Computed properties of W4Mn3Cr5Ge2Si2 (Fmm2)

This crystal was derived from V2Mn4GeSi (P4/mmm) by rearranging the Si and V atoms into a pattern of space group P4/mmm, then replacing V by W, then replacing 62.5% of the Mn by Cr in an ordered pattern.

How was it computed?
Our DFT code relaxed the cell in r2SCAN, with our DFT code's soft PAW datasets, plane waves to 500 eV, Gaussian smearing of 0.1 eV. That geometry also served for the hybrid HSE06 (our DFT code).

Computing times, on virtual CPUs of a shared AMD EPYC server
Method | k-points | One run
r2SCAN (our DFT code) | 6×6×6 | 2.8 min on 4 CPUs
r2SCAN (GPAW) | 6×6×6 | not given
mBEEF (VASP) | 6×6×6 | not given
r2SCAN+rVV10 (our DFT code) | 6×6×6 | 2.9 min on 2 CPUs
HSE06 (our DFT code) | 6×6×6 | 5 min on 16 CPUs
HSEsol (our DFT code) | 6×6×6 | 3.5 min on 16 CPUs
PBEsol+DMFT (w2dynamics) | 6×6×6 | not given
One run is the wall time to compute the 16-atom cell from scratch, at fixed geometry with those k-points, plus any analysis of its bands, orbitals and charges, which differs between methods. DMFT's k-points and times are for primitive cells, which can have fewer atoms, and one run covers its bands and all the iterations of its loop.

r2SCAN tends to overstate a metal's moments. The formation energy's elemental references include antiferromagnetic fcc Mn. HSE06 tends to make a metal's bands too wide and its moments too large, so a GGA is often nearer to measurement. The density of states is a broadened average over interpolated bands, and can be 20% or more from the value at the Fermi level itself. The spins were started parallel, and another order may lie lower. A review of the runs doubts the formation energy from LDA (VASP), as the result may owe much to the strain of another method's geometry.

Where are the atoms?
The crystal is orthorhombic (Fmm2). Its primitive cell in POSCAR format:
W4Mn3Cr5Ge2Si2
1.0
-4.402 4.4025 0
-4.402 -4.4025 0
0 -4.4025 5.4803
W Si Cr Mn Ge
4 2 5 3 2
Direct
0.0011 0.5018 0.9993
0.4982 0.9989 0.9993
0.001 0.999 0.9992
0.4981 0.5019 0.9992
0.2487 0.2474 0.5012
0.7526 0.7513 0.5012
0.378 0.622 0.256
0.8721 0.1279 0.2441
0.119 0.881 0.7379
0.1232 0.3768 0.7464
0.6232 0.8768 0.7464
0.6153 0.3847 0.7307
0.8846 0.6154 0.2691
0.3846 0.1154 0.2691
0.2482 0.7518 0.5003
0.7521 0.2479 0.5003

What does the calculation predict?
Formation energy (eV/atom): r2SCAN gives 0.073
Spin moment per atom (μB): r2SCAN gives 0.71, HSE06 gives 0.93
Volume per atom (Å³): r2SCAN gives 13.28
Density of states within 0.4 eV of E_F (states/eV per atom): r2SCAN gives 0.62, HSE06 gives 0.37

It has no band gap in r2SCAN, and the states at the Fermi level are mainly Cr d and Mn d. It has none in HSE06 or HSEsol either. LDA in the program VASP disagrees on the density of states within 0.4 eV of E_F, giving 1.04 states/eV per atom. PBEsol in our DFT code disagrees on the spin moment per atom, giving 0.15 μB. Dynamical mean-field theory (PBEsol+DMFT in w2dynamics; U = 4.5 eV and J = 0.7 eV on Cr d; U = 6 eV and J = 0.76 eV on Mn d) describes the paramagnet at 600 K. Such results depend on U and J. The paramagnet is a metal whose quasiparticles are damped, so its mass enhancement is rough. It has a mass enhancement of 2.1 and unscreened d moments of up to 1.4 μB.

What is known of its stability?
At 0 K, the machine-learned potential MACE-MPA-0 finds no imaginary vibration in a supercell of 64 atoms. In r2SCAN it is unstable against its elements.